Relaxed structures: PbSnO3

The crystal structure of PbSnO3 was changed from Pm-3m to Pmmm or P4mm. The composition was held, and the atoms and the lattice relaxed within each structure's symmetry.

PbSnO3 (P4mm), unstable to distortion according to a learned potential, relaxed in PBE (Quantum ESPRESSO):
{"group": "P4mm", "cell": {"a": 4.128, "c": 4.189}, "sites": [["O", "1b", 0.5, 0.5, 0.0363], ["O", "2c", 0, 0.5, 0.4914], ["Pb", "1a", 0, 0, 0.1183], ["Sn", "1b", 0.5, 0.5, 0.5528]]}
